Relaxed structures: Ir3Ni4

In Ir3Ni4, one Ir atom in 15 (next to 8 Ir and 4 Ni) was replaced by Ru, Rh or Pt. All runs used one cell of 35 atoms, in which the atoms and the lattice relaxed.

Ir3Ni4 (I4/mmm), relaxed in r2SCAN:
{"group": "I4/mmm", "cell": {"a": 2.67, "c": 23.861}, "sites": [["Ir", "2a", 0, 0, 0], ["Ir", "4e", 0, 0, 0.2898], ["Ni", "4e", 0, 0, 0.1374], ["Ni", "4e", 0, 0, 0.4285]]}

Ir3Ni4 (I4/mmm), relaxed in r2SCAN+rVV10:
{"group": "I4/mmm", "cell": {"a": 2.664, "c": 23.741}, "sites": [["Ir", "2a", 0, 0, 0], ["Ir", "4e", 0, 0, 0.2899], ["Ni", "4e", 0, 0, 0.1372], ["Ni", "4e", 0, 0, 0.4284]]}

Ir3Ni4 (I4/mmm), relaxed in HSE06:
{"group": "I4/mmm", "cell": {"a": 2.685, "c": 23.371}, "sites": [["Ir", "2a", 0, 0, 0], ["Ir", "4e", 0, 0, 0.2899], ["Ni", "4e", 0, 0, 0.1369], ["Ni", "4e", 0, 0, 0.4286]]}

Ir3Ni4 (I4/mmm), relaxed in HSEsol:
{"group": "I4/mmm", "cell": {"a": 2.668, "c": 23.071}, "sites": [["Ir", "2a", 0, 0, 0], ["Ir", "4e", 0, 0, 0.2902], ["Ni", "4e", 0, 0, 0.1365], ["Ni", "4e", 0, 0, 0.4284]]}

Ru substituting for Ir (next to 8 Ir and 4 Ni) in Ir3Ni4 (I4/mmm), 1 in 15, relaxed in r2SCAN:
{"group": "I4", "cell": {"a": 5.963, "c": 23.892}, "sites": [["Ir", "2a", 0, 0, 0.3102], ["Ir", "2a", 0, 0, 0.5999], ["Ir", "8c", 0.0998, 0.2992, 0.8106], ["Ir", "8c", 0.1001, 0.2999, 0.1], ["Ir", "8c", 0.1009, 0.3012, 0.39], ["Ni", "2a", 0, 0, 0.0283], ["Ni", "2a", 0, 0, 0.1716], ["Ni", "2a", 0, 0, 0.4624], ["Ni", "2a", 0, 0, 0.7375], ["Ni", "8c", 0.0997, 0.3005, 0.6715], ["Ni", "8c", 0.1, 0.2988, 0.9623], ["Ni", "8c", 0.1004, 0.3002, 0.5284], ["Ni", "8c", 0.1011, 0.2998, 0.2375], ["Ru", "2a", 0, 0, 0.8888]]}

Ru substituting for Ir (next to 8 Ir and 4 Ni) in Ir3Ni4 (I4/mmm), 1 in 15, relaxed in PBEsol:
{"group": "I4", "cell": {"a": 5.925, "c": 23.995}, "sites": [["Ir", "2a", 0, 0, 0.3105], ["Ir", "2a", 0, 0, 0.5999], ["Ir", "8c", 0.0998, 0.2992, 0.8109], ["Ir", "8c", 0.1001, 0.2999, 0.1], ["Ir", "8c", 0.101, 0.3011, 0.3896], ["Ni", "2a", 0, 0, 0.0285], ["Ni", "2a", 0, 0, 0.1715], ["Ni", "2a", 0, 0, 0.462], ["Ni", "2a", 0, 0, 0.738], ["Ni", "8c", 0.0997, 0.3004, 0.6714], ["Ni", "8c", 0.1, 0.2988, 0.9619], ["Ni", "8c", 0.1003, 0.3002, 0.5285], ["Ni", "8c", 0.1009, 0.2998, 0.2379], ["Ru", "2a", 0, 0, 0.8886]]}

Ru substituting for Ir (next to 8 Ir and 4 Ni) in Ir3Ni4 (I4/mmm), 1 in 15, relaxed in r2SCAN+rVV10:
{"group": "I4", "cell": {"a": 5.948, "c": 23.773}, "sites": [["Ir", "2a", 0, 0, 0.3101], ["Ir", "2a", 0, 0, 0.5999], ["Ir", "8c", 0.0998, 0.2992, 0.8105], ["Ir", "8c", 0.1001, 0.2999, 0.1], ["Ir", "8c", 0.1009, 0.3012, 0.3901], ["Ni", "2a", 0, 0, 0.0282], ["Ni", "2a", 0, 0, 0.1717], ["Ni", "2a", 0, 0, 0.4625], ["Ni", "2a", 0, 0, 0.7373], ["Ni", "8c", 0.0997, 0.3005, 0.6716], ["Ni", "8c", 0.1, 0.2988, 0.9625], ["Ni", "8c", 0.1003, 0.3002, 0.5283], ["Ni", "8c", 0.101, 0.2998, 0.2374], ["Ru", "2a", 0, 0, 0.8889]]}

Ru substituting for Ir (next to 8 Ir and 4 Ni) in Ir3Ni4 (I4/mmm), 1 in 15, relaxed in HSE06:
{"group": "I4", "cell": {"a": 5.994, "c": 23.407}, "sites": [["Ir", "2a", 0, 0, 0.3101], ["Ir", "2a", 0, 0, 0.5999], ["Ir", "8c", 0.0994, 0.299, 0.8106], ["Ir", "8c", 0.1003, 0.2999, 0.1], ["Ir", "8c", 0.1011, 0.3012, 0.3901], ["Ni", "2a", 0, 0, 0.0284], ["Ni", "2a", 0, 0, 0.1716], ["Ni", "2a", 0, 0, 0.4628], ["Ni", "2a", 0, 0, 0.737], ["Ni", "8c", 0.0996, 0.3008, 0.6714], ["Ni", "8c", 0.1003, 0.2991, 0.9628], ["Ni", "8c", 0.1007, 0.3002, 0.5285], ["Ni", "8c", 0.1013, 0.2996, 0.2371], ["Ru", "2a", 0, 0, 0.8886]]}

Rh substituting for Ir (next to 8 Ir and 4 Ni) in Ir3Ni4 (I4/mmm), 1 in 15, relaxed in r2SCAN:
{"group": "I4", "cell": {"a": 5.964, "c": 23.882}, "sites": [["Ir", "2a", 0, 0, 0.3103], ["Ir", "2a", 0, 0, 0.6], ["Ir", "8c", 0.0991, 0.3003, 0.3898], ["Ir", "8c", 0.0999, 0.2999, 0.8102], ["Ir", "8c", 0.1, 0.3, 0.0999], ["Ni", "2a", 0, 0, 0.0281], ["Ni", "2a", 0, 0, 0.1714], ["Ni", "2a", 0, 0, 0.4626], ["Ni", "2a", 0, 0, 0.7377], ["Ni", "8c", 0.0995, 0.3002, 0.2375], ["Ni", "8c", 0.1003, 0.2996, 0.6715], ["Ni", "8c", 0.1004, 0.3015, 0.9626], ["Ni", "8c", 0.1006, 0.3, 0.5284], ["Rh", "2a", 0, 0, 0.8899]]}

Rh substituting for Ir (next to 8 Ir and 4 Ni) in Ir3Ni4 (I4/mmm), 1 in 15, relaxed in PBEsol:
{"group": "I4", "cell": {"a": 5.927, "c": 23.988}, "sites": [["Ir", "2a", 0, 0, 0.3106], ["Ir", "2a", 0, 0, 0.6], ["Ir", "8c", 0.0994, 0.3003, 0.3895], ["Ir", "8c", 0.0999, 0.2999, 0.8105], ["Ir", "8c", 0.1, 0.3, 0.0999], ["Ni", "2a", 0, 0, 0.0282], ["Ni", "2a", 0, 0, 0.1713], ["Ni", "2a", 0, 0, 0.4622], ["Ni", "2a", 0, 0, 0.7381], ["Ni", "8c", 0.0996, 0.3002, 0.238], ["Ni", "8c", 0.1002, 0.2996, 0.6714], ["Ni", "8c", 0.1003, 0.3014, 0.9621], ["Ni", "8c", 0.1005, 0.3, 0.5286], ["Rh", "2a", 0, 0, 0.8895]]}

Rh substituting for Ir (next to 8 Ir and 4 Ni) in Ir3Ni4 (I4/mmm), 1 in 15, relaxed in r2SCAN+rVV10:
{"group": "I4", "cell": {"a": 5.95, "c": 23.763}, "sites": [["Ir", "2a", 0, 0, 0.3102], ["Ir", "2a", 0, 0, 0.6], ["Ir", "8c", 0.0992, 0.3003, 0.3899], ["Ir", "8c", 0.0999, 0.2999, 0.8101], ["Ir", "8c", 0.1, 0.3, 0.0999], ["Ni", "2a", 0, 0, 0.028], ["Ni", "2a", 0, 0, 0.1715], ["Ni", "2a", 0, 0, 0.4628], ["Ni", "2a", 0, 0, 0.7375], ["Ni", "8c", 0.0995, 0.3002, 0.2374], ["Ni", "8c", 0.1003, 0.2996, 0.6716], ["Ni", "8c", 0.1003, 0.3013, 0.9627], ["Ni", "8c", 0.1006, 0.3, 0.5283], ["Rh", "2a", 0, 0, 0.89]]}

Rh substituting for Ir (next to 8 Ir and 4 Ni) in Ir3Ni4 (I4/mmm), 1 in 15, relaxed in HSE06:
{"group": "I4", "cell": {"a": 5.995, "c": 23.405}, "sites": [["Ir", "2a", 0, 0, 0.3102], ["Ir", "2a", 0, 0, 0.6001], ["Ir", "8c", 0.0986, 0.3004, 0.3898], ["Ir", "8c", 0.0999, 0.2998, 0.8101], ["Ir", "8c", 0.1002, 0.3, 0.0999], ["Ni", "2a", 0, 0, 0.0283], ["Ni", "2a", 0, 0, 0.1714], ["Ni", "2a", 0, 0, 0.4631], ["Ni", "2a", 0, 0, 0.7373], ["Ni", "8c", 0.0993, 0.3004, 0.237], ["Ni", "8c", 0.1004, 0.3009, 0.963], ["Ni", "8c", 0.1004, 0.3001, 0.5285], ["Ni", "8c", 0.1004, 0.2995, 0.6715], ["Rh", "2a", 0, 0, 0.8898]]}

Pt substituting for Ir (next to 8 Ir and 4 Ni) in Ir3Ni4 (I4/mmm), 1 in 15, relaxed in r2SCAN:
{"group": "I4", "cell": {"a": 5.978, "c": 23.852}, "sites": [["Ir", "2a", 0, 0, 0.3101], ["Ir", "2a", 0, 0, 0.6001], ["Ir", "8c", 0.097, 0.2992, 0.3895], ["Ir", "8c", 0.0999, 0.3003, 0.1], ["Ir", "8c", 0.1003, 0.301, 0.8094], ["Ni", "2a", 0, 0, 0.0282], ["Ni", "2a", 0, 0, 0.1712], ["Ni", "2a", 0, 0, 0.4629], ["Ni", "2a", 0, 0, 0.7375], ["Ni", "8c", 0.0991, 0.3002, 0.2372], ["Ni", "8c", 0.1007, 0.2992, 0.6715], ["Ni", "8c", 0.1011, 0.2996, 0.5287], ["Ni", "8c", 0.1015, 0.305, 0.9632], ["Pt", "2a", 0, 0, 0.8918]]}

Pt substituting for Ir (next to 8 Ir and 4 Ni) in Ir3Ni4 (I4/mmm), 1 in 15, relaxed in PBEsol:
{"group": "I4", "cell": {"a": 5.939, "c": 23.965}, "sites": [["Ir", "2a", 0, 0, 0.3104], ["Ir", "2a", 0, 0, 0.6001], ["Ir", "8c", 0.0973, 0.2992, 0.3892], ["Ir", "8c", 0.0999, 0.3002, 0.1], ["Ir", "8c", 0.1002, 0.3009, 0.8098], ["Ni", "2a", 0, 0, 0.0283], ["Ni", "2a", 0, 0, 0.1711], ["Ni", "2a", 0, 0, 0.4624], ["Ni", "2a", 0, 0, 0.7379], ["Ni", "8c", 0.0993, 0.3001, 0.2377], ["Ni", "8c", 0.1006, 0.2994, 0.6714], ["Ni", "8c", 0.1011, 0.2996, 0.5288], ["Ni", "8c", 0.1015, 0.305, 0.9627], ["Pt", "2a", 0, 0, 0.8914]]}

Pt substituting for Ir (next to 8 Ir and 4 Ni) in Ir3Ni4 (I4/mmm), 1 in 15, relaxed in r2SCAN+rVV10:
{"group": "I4", "cell": {"a": 5.963, "c": 23.733}, "sites": [["Ir", "2a", 0, 0, 0.31], ["Ir", "2a", 0, 0, 0.6001], ["Ir", "8c", 0.0972, 0.2992, 0.3896], ["Ir", "8c", 0.0999, 0.3002, 0.1], ["Ir", "8c", 0.1002, 0.301, 0.8093], ["Ni", "2a", 0, 0, 0.0281], ["Ni", "2a", 0, 0, 0.1713], ["Ni", "2a", 0, 0, 0.4631], ["Ni", "2a", 0, 0, 0.7373], ["Ni", "8c", 0.0992, 0.3002, 0.2371], ["Ni", "8c", 0.1007, 0.2992, 0.6716], ["Ni", "8c", 0.1011, 0.2997, 0.5286], ["Ni", "8c", 0.1014, 0.3048, 0.9633], ["Pt", "2a", 0, 0, 0.8918]]}

Pt substituting for Ir (next to 8 Ir and 4 Ni) in Ir3Ni4 (I4/mmm), 1 in 15, relaxed in HSE06:
{"group": "I4", "cell": {"a": 6.008, "c": 23.39}, "sites": [["Ir", "2a", 0, 0, 0.3102], ["Ir", "2a", 0, 0, 0.6003], ["Ir", "8c", 0.0968, 0.299, 0.3895], ["Ir", "8c", 0.1, 0.3002, 0.1], ["Ir", "8c", 0.1006, 0.3012, 0.8093], ["Ni", "2a", 0, 0, 0.0284], ["Ni", "2a", 0, 0, 0.1711], ["Ni", "2a", 0, 0, 0.4634], ["Ni", "2a", 0, 0, 0.7372], ["Ni", "8c", 0.0986, 0.3008, 0.2368], ["Ni", "8c", 0.1003, 0.2997, 0.5288], ["Ni", "8c", 0.1012, 0.3037, 0.9636], ["Ni", "8c", 0.1013, 0.2986, 0.6715], ["Pt", "2a", 0, 0, 0.8915]]}

Pt substituting for Ir (next to 8 Ir and 4 Ni) in Ir3Ni4 (I4/mmm), 1 in 15, relaxed in HSEsol:
{"group": "I4", "cell": {"a": 5.97, "c": 23.087}, "sites": [["Ir", "2a", 0, 0, 0.3098], ["Ir", "2a", 0, 0, 0.6003], ["Ir", "8c", 0.097, 0.299, 0.3899], ["Ir", "8c", 0.1, 0.3003, 0.1], ["Ir", "8c", 0.1005, 0.3011, 0.809], ["Ni", "2a", 0, 0, 0.0283], ["Ni", "2a", 0, 0, 0.1713], ["Ni", "2a", 0, 0, 0.4638], ["Ni", "2a", 0, 0, 0.7368], ["Ni", "8c", 0.0986, 0.3007, 0.2364], ["Ni", "8c", 0.1004, 0.2997, 0.5287], ["Ni", "8c", 0.1011, 0.3035, 0.9639], ["Ni", "8c", 0.1011, 0.2986, 0.6716], ["Pt", "2a", 0, 0, 0.8917]]}
